Relaxed structures: SrAcO2I

The amount of Cl in SrAcO2I was varied, by putting it in place of one I atom in cells of 45 and 25 atoms. In each cell the atoms and the lattice relaxed.

Cl substituting for I in SrAcO2I (I4mm), 11.1% Cl, relaxed in HSE06 (VASP):
{"group": "I4mm", "cell": {"a": 12.87, "c": 14.018}, "sites": [["Ac", "2a", 0, 0, 0.6568], ["Ac", "8c", 0.1645, 0.1645, 0.1591], ["Ac", "8d", 0, 0.333, 0.6585], ["Cl", "2a", 0, 0, 0.2992], ["I", "8c", 0.1666, 0.1666, 0.8303], ["I", "8d", 0, 0.3296, 0.3324], ["O", "4b", 0, 0.5, 0.0841], ["O", "8d", 0, 0.1665, 0.081], ["O", "8d", 0, 0.1667, 0.5815], ["O", "16e", 0.1662, 0.3327, 0.0847], ["Sr", "2a", 0, 0, 0.9983], ["Sr", "8c", 0.1682, 0.1682, 0.5011], ["Sr", "8d", 0, 0.3333, 0.0011]]}

Cl substituting for I in SrAcO2I (I4mm), 11.1% Cl, relaxed in PBEsol (VASP):
{"group": "I4mm", "cell": {"a": 12.74, "c": 13.67}, "sites": [["Ac", "2a", 0, 0, 0.6598], ["Ac", "8c", 0.1646, 0.1646, 0.1619], ["Ac", "8d", 0, 0.3331, 0.6613], ["Cl", "2a", 0, 0, 0.3023], ["I", "8c", 0.1667, 0.1667, 0.8309], ["I", "8d", 0, 0.3308, 0.3327], ["O", "4b", 0, 0.5, 0.0836], ["O", "8d", 0, 0.1665, 0.0808], ["O", "8d", 0, 0.1667, 0.5814], ["O", "16e", 0.1662, 0.3327, 0.0843], ["Sr", "2a", 0, 0, 0.9955], ["Sr", "8c", 0.168, 0.168, 0.4983], ["Sr", "8d", 0, 0.3333, 0.9982]]}

Cl substituting for I in SrAcO2I (I4mm), 11.1% Cl, relaxed in r2SCAN (VASP):
{"group": "I4mm", "cell": {"a": 12.885, "c": 13.881}, "sites": [["Ac", "2a", 0, 0, 0.6579], ["Ac", "8c", 0.1647, 0.1647, 0.1602], ["Ac", "8d", 0, 0.333, 0.6593], ["Cl", "2a", 0, 0, 0.3049], ["I", "8c", 0.1667, 0.1667, 0.8322], ["I", "8d", 0, 0.33, 0.3339], ["O", "4b", 0, 0.5, 0.0834], ["O", "8d", 0, 0.1665, 0.081], ["O", "8d", 0, 0.1666, 0.5811], ["O", "16e", 0.1663, 0.3328, 0.084], ["Sr", "2a", 0, 0, 0.9967], ["Sr", "8c", 0.1679, 0.1679, 0.4988], ["Sr", "8d", 0, 0.3332, 0.999]]}

Cl substituting for I in SrAcO2I (I4mm), 20% Cl, relaxed in HSE06 (VASP):
{"group": "I4", "cell": {"a": 9.579, "c": 14.015}, "sites": [["Ac", "2a", 0, 0, 0.6601], ["Ac", "8c", 0.0991, 0.7036, 0.1592], ["Cl", "2a", 0, 0, 0.3011], ["I", "8c", 0.1098, 0.6975, 0.8325], ["O", "4b", 0, 0.5, 0.086], ["O", "8c", 0.0995, 0.2002, 0.081], ["O", "8c", 0.101, 0.1991, 0.5845], ["Sr", "2a", 0, 0, 0.9986], ["Sr", "8c", 0.0982, 0.6995, 0.5017]]}

Cl substituting for I in SrAcO2I (I4mm), 20% Cl, relaxed in PBEsol (VASP):
{"group": "I4", "cell": {"a": 9.475, "c": 13.649}, "sites": [["Ac", "2a", 0, 0, 0.663], ["Ac", "8c", 0.0991, 0.7033, 0.1621], ["Cl", "2a", 0, 0, 0.3049], ["I", "8c", 0.1062, 0.6984, 0.8326], ["O", "4b", 0, 0.5, 0.0854], ["O", "8c", 0.0997, 0.2002, 0.0808], ["O", "8c", 0.1011, 0.1993, 0.5841], ["Sr", "2a", 0, 0, 0.9957], ["Sr", "8c", 0.0982, 0.6997, 0.4985]]}

Cl substituting for I in SrAcO2I (I4mm), 20% Cl, relaxed in r2SCAN (VASP):
{"group": "I4", "cell": {"a": 9.583, "c": 13.852}, "sites": [["Ac", "2a", 0, 0, 0.6612], ["Ac", "8c", 0.099, 0.7032, 0.1602], ["Cl", "2a", 0, 0, 0.3075], ["I", "8c", 0.1083, 0.6978, 0.8339], ["O", "4b", 0, 0.5, 0.085], ["O", "8c", 0.0997, 0.2001, 0.0807], ["O", "8c", 0.1009, 0.1992, 0.5839], ["Sr", "2a", 0, 0, 0.9965], ["Sr", "8c", 0.0982, 0.7, 0.4991]]}
